Relaxed structures from a DFT study of Ge on Si's site in SiC (F-43m); neutral

They can include metastable forms, forms that only their symmetry keeps from distorting, and reference structures, such as a clean host or a free molecule. Many lattices were held, and may come from another functional.

A supercell with the defect (32 C, 1 Ge and 31 Si atoms), relaxed in r2SCAN:
64
Lattice="0 8.7081 0 -8.7081 0 0 0 0 8.7081" pbc="T T T"
Si -6.519 2.189 0.002
Si -2.187 6.521 0.002
C -7.577 1.131 1.133
C -3.266 1.088 1.09
C -5.437 3.271 1.091
C -1.09 3.264 1.09
C -7.62 5.442 1.09
C -3.272 5.436 1.091
C -5.444 7.619 1.09
C -1.133 7.575 1.133
Si -6.519 0.004 2.187
Si -8.704 2.189 2.187
Si -4.352 2.179 2.177
Si -6.529 4.356 2.177
Si -2.177 4.354 2.177
Si -4.354 6.531 2.177
Si -0.002 6.521 2.187
Si -2.187 8.706 2.187
C -5.437 1.089 3.272
C -1.09 1.088 3.266
C -7.619 3.271 3.272
C -3.267 3.265 3.267
C -5.443 5.441 3.267
C -1.091 5.436 3.272
C -7.62 7.619 3.266
C -3.272 7.617 3.272
Si -8.707 0.001 4.353
Si -4.353 0.001 4.353
Si -6.529 2.179 4.354
Si -2.177 2.179 4.352
Si -8.707 4.355 4.353
Si -4.353 4.355 4.353
Si -6.529 6.531 4.352
Si -2.177 6.531 4.354
C -7.62 1.088 5.444
C -3.272 1.089 5.437
C -5.443 3.265 5.443
C -1.091 3.271 5.437
C -7.619 5.436 5.437
C -3.267 5.441 5.443
C -5.437 7.617 5.437
C -1.09 7.619 5.444
Si -2.187 0.004 6.519
Si -4.354 2.179 6.529
Si -0.002 2.189 6.519
Si -6.529 4.354 6.529
Si -2.177 4.356 6.529
Si -8.704 6.521 6.519
Si -4.352 6.531 6.529
Si -6.519 8.706 6.519
C -5.444 1.088 7.62
C -1.133 1.131 7.577
C -7.62 3.264 7.62
C -3.272 3.271 7.619
C -5.437 5.436 7.619
C -1.09 5.442 7.62
C -7.577 7.575 7.577
C -3.266 7.619 7.62
Ge -8.707 0.001 8.707
Si -4.353 0.001 8.707
Si -2.187 2.189 8.704
Si -8.707 4.355 8.707
Si -4.353 4.355 8.707
Si -6.519 6.521 8.704

A supercell with the defect (108 C, 1 Ge and 107 Si atoms), relaxed in r2SCAN:
216
Lattice="0 13.0622 0 -13.0622 0 0 0 0 13.0622" pbc="T T T"
Si -8.708 0 0
Si -4.354 0 0
Ge 0 0 0
Si -10.873 2.19 0.003
Si -6.531 2.178 0
Si -8.704 4.358 0
Si -4.358 4.358 -0.001
Si 0 4.354 0
Si -10.885 6.531 0
Si -6.531 6.531 0
Si -2.177 6.531 0
Si -8.704 8.704 -0.001
Si -4.358 8.704 0
Si 0 8.708 0
Si -6.531 10.885 0
Si -2.189 10.873 0.003
C -11.929 1.133 1.133
C -7.62 1.089 1.089
C -3.266 1.089 1.089
C -9.788 3.274 1.091
C -5.443 3.266 1.089
C -1.089 3.265 1.089
C -11.973 5.443 1.089
C -7.618 5.445 1.089
C -3.267 5.443 1.089
C -9.796 7.619 1.089
C -5.445 7.617 1.089
C -1.089 7.619 1.089
C -11.974 9.797 1.089
C -7.619 9.796 1.089
C -3.275 9.788 1.091
C -1.134 11.929 1.134
C -9.797 11.973 1.089
C -5.443 11.973 1.089
Si -10.873 0.003 2.189
Si -6.531 0 2.177
Si -13.059 2.19 2.189
Si -8.705 2.179 2.179
Si -4.355 2.178 2.178
Si -10.883 4.357 2.179
Si -6.531 4.355 2.178
Si -2.178 4.355 2.178
Si -8.707 6.532 2.178
Si -4.355 6.531 2.178
Si 0 6.531 2.177
Si -10.884 8.708 2.178
Si -6.531 8.707 2.178
Si -2.179 8.705 2.179
Si -8.707 10.885 2.178
Si -4.357 10.883 2.179
Si -0.003 10.873 2.189
Si -2.189 13.059 2.189
C -9.788 1.09 3.275
C -5.443 1.089 3.267
C -1.089 1.089 3.266
C -11.972 3.274 3.275
C -7.618 3.267 3.267
C -3.266 3.266 3.266
C -9.795 5.444 3.267
C -5.443 5.443 3.266
C -1.089 5.443 3.267
C -11.973 7.619 3.267
C -7.62 7.619 3.266
C -3.267 7.618 3.267
C -9.796 9.796 3.266
C -5.444 9.795 3.267
C -1.091 9.788 3.275
C -11.974 11.973 3.266
C -7.619 11.973 3.267
C -3.275 11.972 3.275
Si -8.704 0.001 4.358
Si -4.358 0 4.358
Si 0 0 4.354
Si -10.883 2.179 4.357
Si -6.531 2.178 4.355
Si -2.178 2.178 4.355
Si -8.707 4.355 4.355
Si -4.354 4.355 4.354
Si 0.001 4.358 4.358
Si -10.884 6.532 4.355
Si -6.531 6.531 4.354
Si -2.178 6.531 4.355
Si -8.708 8.708 4.354
Si -4.355 8.707 4.355
Si 0 8.704 4.358
Si -10.884 10.885 4.355
Si -6.531 10.884 4.355
Si -2.179 10.883 4.357
C -11.973 1.089 5.443
C -7.618 1.089 5.445
C -3.267 1.089 5.443
C -9.795 3.267 5.444
C -5.443 3.266 5.443
C -1.089 3.266 5.443
C -11.973 5.445 5.445
C -7.619 5.443 5.443
C -3.266 5.443 5.443
C -9.796 7.619 5.443
C -5.443 7.619 5.443
C -1.089 7.617 5.445
C -11.973 9.796 5.443
C -7.62 9.796 5.443
C -3.267 9.795 5.444
C -9.796 11.973 5.443
C -5.445 11.973 5.445
C -1.089 11.973 5.443
Si -10.885 0 6.531
Si -6.531 0 6.531
Si -2.177 0 6.531
Si -8.707 2.178 6.531
Si -4.355 2.178 6.531
Si 0 2.178 6.531
Si -10.884 4.355 6.531
Si -6.531 4.355 6.531
Si -2.178 4.355 6.531
Si -8.708 6.531 6.531
Si -4.354 6.531 6.531
Si 0 6.531 6.531
Si -10.884 8.707 6.531
Si -6.531 8.708 6.531
Si -2.178 8.707 6.531
Si -8.707 10.884 6.531
Si -4.355 10.884 6.531
Si 0 10.885 6.531
C -9.796 1.089 7.619
C -5.445 1.089 7.618
C -1.089 1.089 7.62
C -11.973 3.266 7.619
C -7.62 3.266 7.62
C -3.267 3.267 7.618
C -9.796 5.443 7.62
C -5.443 5.443 7.619
C -1.089 5.445 7.618
C -11.973 7.617 7.618
C -7.619 7.619 7.619
C -3.266 7.619 7.62
C -9.795 9.795 7.618
C -5.443 9.796 7.62
C -1.089 9.796 7.619
C -11.973 11.973 7.62
C -7.618 11.973 7.618
C -3.267 11.973 7.619
Si -8.704 0 8.704
Si -4.358 0.001 8.704
Si 0 0 8.708
Si -10.884 2.178 8.707
Si -6.531 2.178 8.707
Si -2.179 2.179 8.705
Si -8.708 4.355 8.708
Si -4.355 4.355 8.707
Si 0 4.358 8.704
Si -10.884 6.531 8.707
Si -6.531 6.531 8.708
Si -2.178 6.532 8.707
Si -8.707 8.707 8.707
Si -4.354 8.708 8.708
Si 0.001 8.704 8.704
Si -10.883 10.883 8.705
Si -6.531 10.884 8.707
Si -2.178 10.885 8.707
C -11.974 1.089 9.797
C -7.619 1.089 9.796
C -3.275 1.09 9.788
C -9.796 3.266 9.796
C -5.444 3.267 9.795
C -1.091 3.274 9.788
C -11.973 5.443 9.796
C -7.62 5.443 9.796
C -3.267 5.444 9.795
C -9.795 7.618 9.795
C -5.443 7.619 9.796
C -1.089 7.619 9.796
C -11.972 9.788 9.788
C -7.618 9.795 9.795
C -3.266 9.796 9.796
C -9.788 11.971 9.788
C -5.443 11.973 9.796
C -1.089 11.973 9.797
Si -6.531 0 10.885
Si -2.189 0.003 10.873
Si -8.707 2.178 10.884
Si -4.357 2.179 10.883
Si -0.003 2.19 10.873
Si -10.884 4.355 10.884
Si -6.531 4.355 10.884
Si -2.179 4.357 10.883
Si -8.707 6.531 10.884
Si -4.355 6.532 10.884
Si 0 6.531 10.885
Si -10.883 8.705 10.883
Si -6.531 8.707 10.884
Si -2.178 8.708 10.884
Si -13.059 10.873 10.873
Si -8.705 10.883 10.883
Si -4.355 10.885 10.884
Si -10.873 13.059 10.873
C -1.133 1.133 11.929
C -11.929 11.929 11.929
C -9.797 1.089 11.974
C -5.443 1.089 11.973
C -11.974 3.265 11.974
C -7.619 3.266 11.973
C -3.275 3.274 11.972
C -9.796 5.443 11.973
C -5.445 5.445 11.973
C -1.089 5.443 11.973
C -11.973 7.619 11.973
C -7.618 7.617 11.973
C -3.267 7.619 11.973
C -9.788 9.788 11.972
C -5.443 9.796 11.973
C -1.089 9.797 11.974
C -7.62 11.973 11.973
C -3.266 11.973 11.974
Si -2.189 2.19 13.059
Si -10.873 10.873 13.059

A supercell with the defect (32 C, 1 Ge and 31 Si atoms), relaxed in HSE06 with r2SCAN's correction to the forces for the k-mesh:
64
Lattice="0 8.6873 0 -8.6873 0 0 0 0 8.6873" pbc="T T T"
Si -6.504 2.184 0.002
Si -2.182 6.506 0.002
C -7.561 1.127 1.129
C -3.258 1.085 1.087
C -5.425 3.263 1.088
C -1.087 3.256 1.087
C -7.602 5.429 1.087
C -3.265 5.423 1.088
C -5.431 7.6 1.087
C -1.128 7.559 1.128
Si -6.504 0.004 2.182
Si -8.684 2.184 2.182
Si -4.342 2.174 2.172
Si -6.513 4.346 2.172
Si -2.172 4.344 2.172
Si -4.344 6.515 2.172
Si -0.002 6.506 2.182
Si -2.182 8.685 2.182
C -5.425 1.087 3.265
C -1.087 1.085 3.258
C -7.601 3.263 3.265
C -3.259 3.257 3.259
C -5.43 5.428 3.259
C -1.088 5.423 3.265
C -7.602 7.6 3.258
C -3.265 7.599 3.265
Si -8.686 0.001 4.343
Si -4.343 0.001 4.343
Si -6.513 2.174 4.344
Si -2.172 2.174 4.342
Si -8.686 4.345 4.343
Si -4.343 4.345 4.343
Si -6.513 6.515 4.342
Si -2.172 6.515 4.344
C -7.602 1.085 5.431
C -3.265 1.087 5.425
C -5.43 3.257 5.43
C -1.088 3.263 5.425
C -7.601 5.423 5.425
C -3.259 5.428 5.43
C -5.425 7.599 5.425
C -1.087 7.6 5.431
Si -2.182 0.004 6.504
Si -4.344 2.174 6.513
Si -0.002 2.184 6.504
Si -6.513 4.343 6.513
Si -2.172 4.346 6.513
Si -8.684 6.506 6.504
Si -4.342 6.515 6.513
Si -6.504 8.685 6.504
C -5.431 1.085 7.602
C -1.129 1.127 7.561
C -7.602 3.256 7.602
C -3.265 3.263 7.601
C -5.425 5.423 7.601
C -1.087 5.429 7.602
C -7.561 7.559 7.561
C -3.258 7.6 7.602
Ge -8.686 0.001 8.686
Si -4.343 0.001 8.686
Si -2.182 2.184 8.684
Si -8.686 4.345 8.686
Si -4.343 4.345 8.686
Si -6.504 6.506 8.684

A supercell with the defect (32 C, 1 Ge and 31 Si atoms), relaxed in PBEsol with r2SCAN's correction to the forces for the k-mesh:
64
Lattice="0 8.7165 0 -8.7165 0 0 0 0 8.7165" pbc="T T T"
Si -6.525 2.192 0.002
Si -4.357 4.359 -0.001
Si -2.19 6.527 0.002
C -7.584 1.133 1.135
C -3.269 1.089 1.091
C -5.443 3.274 1.092
C -1.091 3.267 1.091
C -7.628 5.447 1.091
C -3.276 5.441 1.092
C -5.449 7.626 1.091
C -1.135 7.582 1.135
Si -6.525 0.004 2.19
Si -8.713 2.192 2.19
Si -4.356 2.181 2.179
Si -6.535 4.36 2.179
Si -2.179 4.358 2.179
Si -4.358 6.537 2.179
Si -0.002 6.527 2.19
Si -2.19 8.715 2.19
C -5.443 1.09 3.276
C -1.091 1.089 3.269
C -7.626 3.274 3.276
C -3.27 3.268 3.27
C -5.448 5.447 3.27
C -1.092 5.441 3.276
C -7.628 7.626 3.269
C -3.276 7.624 3.276
Si -8.716 0.001 4.357
Si -4.357 0.001 4.357
Si -6.535 2.181 4.358
Si -2.179 2.181 4.356
Si -4.357 4.359 4.357
Si 0.001 4.359 4.357
Si -6.535 6.537 4.356
Si -2.179 6.537 4.358
C -7.628 1.089 5.449
C -3.276 1.09 5.443
C -5.448 3.268 5.448
C -1.092 3.274 5.443
C -7.626 5.441 5.443
C -3.27 5.447 5.448
C -5.443 7.624 5.443
C -1.091 7.626 5.449
Si -2.19 0.004 6.525
Si -4.358 2.181 6.535
Si -0.002 2.192 6.525
Si -6.535 4.358 6.535
Si -2.179 4.36 6.535
Si -8.713 6.527 6.525
Si -4.356 6.537 6.535
Si -6.525 8.715 6.525
C -5.449 1.089 7.628
C -1.135 1.133 7.584
C -7.628 3.267 7.628
C -3.276 3.274 7.626
C -5.443 5.441 7.626
C -1.091 5.447 7.628
C -7.584 7.582 7.584
C -3.269 7.626 7.628
Ge -8.716 0.001 8.716
Si -4.357 0.001 8.716
Si -2.19 2.192 8.713
Si -8.716 4.359 8.716
Si -6.525 6.527 8.713
